Relaxed structures: SnSi6C

Biaxial strain was applied to SnSi6C in the (001) plane. Positive strain is tensile. The atoms and the rest of the lattice relaxed, so that the only stress is the imposed one.

SnSi6C (P-42m), relaxed in BLYP (VASP):
{"group": "P-42m", "cell": {"a": 5.454, "c": 5.349}, "sites": [["C", "1a", 0, 0, 0], ["Si", "2f", 0, 0.5, 0.5], ["Si", "4n", 0.2139, 0.2139, 0.765], ["Sn", "1d", 0.5, 0.5, 0]]}

SnSi6C (P-42m), relaxed in MS2 (VASP):
{"group": "P-42m", "cell": {"a": 5.33, "c": 5.216}, "sites": [["C", "1a", 0, 0, 0], ["Si", "2f", 0, 0.5, 0.5], ["Si", "4n", 0.2128, 0.2128, 0.7652], ["Sn", "1d", 0.5, 0.5, 0]]}

SnSi6C (P-42m), relaxed in SCAN+rVV10 (VASP):
{"group": "P-42m", "cell": {"a": 5.326, "c": 5.21}, "sites": [["C", "1a", 0, 0, 0], ["Si", "2f", 0, 0.5, 0.5], ["Si", "4n", 0.2128, 0.2128, 0.7649], ["Sn", "1d", 0.5, 0.5, 0]]}

SnSi6C (P-42m), relaxed in HSEsol (VASP):
{"group": "P-42m", "cell": {"a": 5.305, "c": 5.197}, "sites": [["C", "1a", 0, 0, 0], ["Si", "2f", 0, 0.5, 0.5], ["Si", "4n", 0.2122, 0.2122, 0.7662], ["Sn", "1d", 0.5, 0.5, 0]]}

SnSi6C (P-42m), -2.4% biaxial strain in the (001) plane, relaxed in r2SCAN (VASP):
{"group": "P-42m", "cell": {"a": 5.213, "c": 5.337}, "sites": [["C", "1a", 0, 0, 0], ["Si", "2f", 0, 0.5, 0.5], ["Si", "4n", 0.2122, 0.2122, 0.7653], ["Sn", "1d", 0.5, 0.5, 0]]}

SnSi6C (P-42m), -2.4% biaxial strain in the (001) plane, relaxed in PBEsol (Quantum ESPRESSO):
{"group": "P-42m", "cell": {"a": 5.205, "c": 5.32}, "sites": [["C", "1a", 0, 0, 0], ["Si", "2f", 0, 0.5, 0.5], ["Si", "4n", 0.2101, 0.2101, 0.7657], ["Sn", "1d", 0.5, 0.5, 0]]}

SnSi6C (P-42m), -2.4% biaxial strain in the (001) plane, relaxed in BLYP (VASP):
{"group": "P-42m", "cell": {"a": 5.324, "c": 5.435}, "sites": [["C", "1a", 0, 0, 0], ["Si", "2f", 0, 0.5, 0.5], ["Si", "4n", 0.2135, 0.2135, 0.7646], ["Sn", "1d", 0.5, 0.5, 0]]}

SnSi6C (P-42m), -2.4% biaxial strain in the (001) plane, relaxed in MS2 (VASP):
{"group": "P-42m", "cell": {"a": 5.202, "c": 5.317}, "sites": [["C", "1a", 0, 0, 0], ["Si", "2f", 0, 0.5, 0.5], ["Si", "4n", 0.2119, 0.2119, 0.7653], ["Sn", "1d", 0.5, 0.5, 0]]}

SnSi6C (P-42m), -2.4% biaxial strain in the (001) plane, relaxed in SCAN+rVV10 (VASP):
{"group": "P-42m", "cell": {"a": 5.198, "c": 5.316}, "sites": [["C", "1a", 0, 0, 0], ["Si", "2f", 0, 0.5, 0.5], ["Si", "4n", 0.212, 0.212, 0.7652], ["Sn", "1d", 0.5, 0.5, 0]]}

SnSi6C (P-42m), -2.4% biaxial strain in the (001) plane, relaxed in HSEsol (VASP):
{"group": "P-42m", "cell": {"a": 5.178, "c": 5.301}, "sites": [["C", "1a", 0, 0, 0], ["Si", "2f", 0, 0.5, 0.5], ["Si", "4n", 0.2115, 0.2115, 0.7662], ["Sn", "1d", 0.5, 0.5, 0]]}

SnSi6C (P-42m), -2.4% biaxial strain in the (001) plane, relaxed in HSE06 (VASP):
{"group": "P-42m", "cell": {"a": 5.201, "c": 5.321}, "sites": [["C", "1a", 0, 0, 0], ["Si", "2f", 0, 0.5, 0.5], ["Si", "4n", 0.2118, 0.2118, 0.7659], ["Sn", "1d", 0.5, 0.5, 0]]}

SnSi6C (P-42m), -1.2% biaxial strain in the (001) plane, relaxed in r2SCAN (VASP):
{"group": "P-42m", "cell": {"a": 5.277, "c": 5.287}, "sites": [["C", "1a", 0, 0, 0], ["Si", "2f", 0, 0.5, 0.5], ["Si", "4n", 0.2126, 0.2126, 0.7652], ["Sn", "1d", 0.5, 0.5, 0]]}

SnSi6C (P-42m), -1.2% biaxial strain in the (001) plane, relaxed in PBEsol (Quantum ESPRESSO):
{"group": "P-42m", "cell": {"a": 5.269, "c": 5.264}, "sites": [["C", "1a", 0, 0, 0], ["Si", "2f", 0, 0.5, 0.5], ["Si", "4n", 0.2105, 0.2105, 0.7657], ["Sn", "1d", 0.5, 0.5, 0]]}

SnSi6C (P-42m), -1.2% biaxial strain in the (001) plane, relaxed in BLYP (VASP):
{"group": "P-42m", "cell": {"a": 5.389, "c": 5.392}, "sites": [["C", "1a", 0, 0, 0], ["Si", "2f", 0, 0.5, 0.5], ["Si", "4n", 0.2138, 0.2138, 0.7646], ["Sn", "1d", 0.5, 0.5, 0]]}

SnSi6C (P-42m), -1.2% biaxial strain in the (001) plane, relaxed in MS2 (VASP):
{"group": "P-42m", "cell": {"a": 5.266, "c": 5.267}, "sites": [["C", "1a", 0, 0, 0], ["Si", "2f", 0, 0.5, 0.5], ["Si", "4n", 0.2124, 0.2124, 0.7653], ["Sn", "1d", 0.5, 0.5, 0]]}

SnSi6C (P-42m), -1.2% biaxial strain in the (001) plane, relaxed in SCAN+rVV10 (VASP):
{"group": "P-42m", "cell": {"a": 5.262, "c": 5.262}, "sites": [["C", "1a", 0, 0, 0], ["Si", "2f", 0, 0.5, 0.5], ["Si", "4n", 0.2124, 0.2124, 0.7651], ["Sn", "1d", 0.5, 0.5, 0]]}

SnSi6C (P-42m), -1.2% biaxial strain in the (001) plane, relaxed in HSEsol (VASP):
{"group": "P-42m", "cell": {"a": 5.242, "c": 5.25}, "sites": [["C", "1a", 0, 0, 0], ["Si", "2f", 0, 0.5, 0.5], ["Si", "4n", 0.2119, 0.2119, 0.7662], ["Sn", "1d", 0.5, 0.5, 0]]}

SnSi6C (P-42m), -1.2% biaxial strain in the (001) plane, relaxed in HSE06 (VASP):
{"group": "P-42m", "cell": {"a": 5.265, "c": 5.273}, "sites": [["C", "1a", 0, 0, 0], ["Si", "2f", 0, 0.5, 0.5], ["Si", "4n", 0.2121, 0.2121, 0.7659], ["Sn", "1d", 0.5, 0.5, 0]]}

SnSi6C (P-42m), +1.2% biaxial strain in the (001) plane, relaxed in r2SCAN (VASP):
{"group": "P-42m", "cell": {"a": 5.405, "c": 5.18}, "sites": [["C", "1a", 0, 0, 0], ["Si", "2f", 0, 0.5, 0.5], ["Si", "4n", 0.2131, 0.2131, 0.7655], ["Sn", "1d", 0.5, 0.5, 0]]}

SnSi6C (P-42m), +1.2% biaxial strain in the (001) plane, relaxed in PBEsol (Quantum ESPRESSO):
{"group": "P-42m", "cell": {"a": 5.397, "c": 5.138}, "sites": [["C", "1a", 0, 0, 0], ["Si", "2f", 0, 0.5, 0.5], ["Si", "4n", 0.211, 0.211, 0.7663], ["Sn", "1d", 0.5, 0.5, 0]]}

SnSi6C (P-42m), +1.2% biaxial strain in the (001) plane, relaxed in BLYP (VASP):
{"group": "P-42m", "cell": {"a": 5.52, "c": 5.299}, "sites": [["C", "1a", 0, 0, 0], ["Si", "2f", 0, 0.5, 0.5], ["Si", "4n", 0.2141, 0.2141, 0.7651], ["Sn", "1d", 0.5, 0.5, 0]]}

SnSi6C (P-42m), +1.2% biaxial strain in the (001) plane, relaxed in MS2 (VASP):
{"group": "P-42m", "cell": {"a": 5.394, "c": 5.161}, "sites": [["C", "1a", 0, 0, 0], ["Si", "2f", 0, 0.5, 0.5], ["Si", "4n", 0.213, 0.213, 0.7652], ["Sn", "1d", 0.5, 0.5, 0]]}

SnSi6C (P-42m), +1.2% biaxial strain in the (001) plane, relaxed in SCAN+rVV10 (VASP):
{"group": "P-42m", "cell": {"a": 5.39, "c": 5.157}, "sites": [["C", "1a", 0, 0, 0], ["Si", "2f", 0, 0.5, 0.5], ["Si", "4n", 0.213, 0.213, 0.7649], ["Sn", "1d", 0.5, 0.5, 0]]}

SnSi6C (P-42m), +1.2% biaxial strain in the (001) plane, relaxed in HSEsol (VASP):
{"group": "P-42m", "cell": {"a": 5.369, "c": 5.139}, "sites": [["C", "1a", 0, 0, 0], ["Si", "2f", 0, 0.5, 0.5], ["Si", "4n", 0.2123, 0.2123, 0.7663], ["Sn", "1d", 0.5, 0.5, 0]]}

SnSi6C (P-42m), +1.2% biaxial strain in the (001) plane, relaxed in HSE06 (VASP):
{"group": "P-42m", "cell": {"a": 5.393, "c": 5.166}, "sites": [["C", "1a", 0, 0, 0], ["Si", "2f", 0, 0.5, 0.5], ["Si", "4n", 0.2126, 0.2126, 0.7661], ["Sn", "1d", 0.5, 0.5, 0]]}

SnSi6C (P-42m), +2.4% biaxial strain in the (001) plane, relaxed in r2SCAN (VASP):
{"group": "P-42m", "cell": {"a": 5.469, "c": 5.123}, "sites": [["C", "1a", 0, 0, 0], ["Si", "2f", 0, 0.5, 0.5], ["Si", "4n", 0.2131, 0.2131, 0.7659], ["Sn", "1d", 0.5, 0.5, 0]]}

SnSi6C (P-42m), +2.4% biaxial strain in the (001) plane, relaxed in PBEsol (Quantum ESPRESSO):
{"group": "P-42m", "cell": {"a": 5.461, "c": 5.036}, "sites": [["C", "1a", 0, 0, 0], ["Si", "2f", 0, 0.5, 0.5], ["Si", "4n", 0.21, 0.21, 0.7659], ["Sn", "1d", 0.5, 0.5, 0]]}

SnSi6C (P-42m), +2.4% biaxial strain in the (001) plane, relaxed in BLYP (VASP):
{"group": "P-42m", "cell": {"a": 5.586, "c": 5.255}, "sites": [["C", "1a", 0, 0, 0], ["Si", "2f", 0, 0.5, 0.5], ["Si", "4n", 0.2143, 0.2143, 0.7652], ["Sn", "1d", 0.5, 0.5, 0]]}

SnSi6C (P-42m), +2.4% biaxial strain in the (001) plane, relaxed in MS2 (VASP):
{"group": "P-42m", "cell": {"a": 5.458, "c": 5.096}, "sites": [["C", "1a", 0, 0, 0], ["Si", "2f", 0, 0.5, 0.5], ["Si", "4n", 0.2129, 0.2129, 0.7655], ["Sn", "1d", 0.5, 0.5, 0]]}

SnSi6C (P-42m), +2.4% biaxial strain in the (001) plane, relaxed in SCAN+rVV10 (VASP):
{"group": "P-42m", "cell": {"a": 5.454, "c": 5.097}, "sites": [["C", "1a", 0, 0, 0], ["Si", "2f", 0, 0.5, 0.5], ["Si", "4n", 0.2128, 0.2128, 0.7654], ["Sn", "1d", 0.5, 0.5, 0]]}

SnSi6C (P-42m), +2.4% biaxial strain in the (001) plane, relaxed in HSEsol (VASP):
{"group": "P-42m", "cell": {"a": 5.433, "c": 5.085}, "sites": [["C", "1a", 0, 0, 0], ["Si", "2f", 0, 0.5, 0.5], ["Si", "4n", 0.2127, 0.2127, 0.7665], ["Sn", "1d", 0.5, 0.5, 0]]}

SnSi6C (P-42m), +2.4% biaxial strain in the (001) plane, relaxed in HSE06 (VASP):
{"group": "P-42m", "cell": {"a": 5.457, "c": 5.115}, "sites": [["C", "1a", 0, 0, 0], ["Si", "2f", 0, 0.5, 0.5], ["Si", "4n", 0.2129, 0.2129, 0.7662], ["Sn", "1d", 0.5, 0.5, 0]]}

SnSi6C (P-42m), +2.4% biaxial strain in the (001) plane, other dimensions held, relaxed in r2SCAN (VASP):
{"group": "P-42m", "cell": {"a": 5.469, "c": 5.236}, "sites": [["C", "1a", 0, 0, 0], ["Si", "2f", 0, 0.5, 0.5], ["Si", "4n", 0.2136, 0.2136, 0.7658], ["Sn", "1d", 0.5, 0.5, 0]]}

SnSi6C (P-42m), +2.4% biaxial strain in the (001) plane, other dimensions held, relaxed in PBEsol (Quantum ESPRESSO):
{"group": "P-42m", "cell": {"a": 5.461, "c": 5.206}, "sites": [["C", "1a", 0, 0, 0], ["Si", "2f", 0, 0.5, 0.5], ["Si", "4n", 0.2119, 0.2119, 0.7666], ["Sn", "1d", 0.5, 0.5, 0]]}

SnSi6C (P-42m), +2.4% biaxial strain in the (001) plane, other dimensions held, relaxed in BLYP (VASP):
{"group": "P-42m", "cell": {"a": 5.586, "c": 5.348}, "sites": [["C", "1a", 0, 0, 0], ["Si", "2f", 0, 0.5, 0.5], ["Si", "4n", 0.2147, 0.2147, 0.7651], ["Sn", "1d", 0.5, 0.5, 0]]}

SnSi6C (P-42m), +2.4% biaxial strain in the (001) plane, other dimensions held, relaxed in MS2 (VASP):
{"group": "P-42m", "cell": {"a": 5.458, "c": 5.215}, "sites": [["C", "1a", 0, 0, 0], ["Si", "2f", 0, 0.5, 0.5], ["Si", "4n", 0.2138, 0.2138, 0.7652], ["Sn", "1d", 0.5, 0.5, 0]]}

SnSi6C (P-42m), +2.4% biaxial strain in the (001) plane, other dimensions held, relaxed in SCAN+rVV10 (VASP):
{"group": "P-42m", "cell": {"a": 5.454, "c": 5.209}, "sites": [["C", "1a", 0, 0, 0], ["Si", "2f", 0, 0.5, 0.5], ["Si", "4n", 0.2135, 0.2135, 0.7652], ["Sn", "1d", 0.5, 0.5, 0]]}

SnSi6C (P-42m), +2.4% biaxial strain in the (001) plane, other dimensions held, relaxed in HSEsol (VASP):
{"group": "P-42m", "cell": {"a": 5.433, "c": 5.196}, "sites": [["C", "1a", 0, 0, 0], ["Si", "2f", 0, 0.5, 0.5], ["Si", "4n", 0.2131, 0.2131, 0.7666], ["Sn", "1d", 0.5, 0.5, 0]]}

SnSi6C (P-42m), +2.4% biaxial strain in the (001) plane, other dimensions held, relaxed in HSE06 (VASP):
{"group": "P-42m", "cell": {"a": 5.457, "c": 5.221}, "sites": [["C", "1a", 0, 0, 0], ["Si", "2f", 0, 0.5, 0.5], ["Si", "4n", 0.2133, 0.2133, 0.7663], ["Sn", "1d", 0.5, 0.5, 0]]}
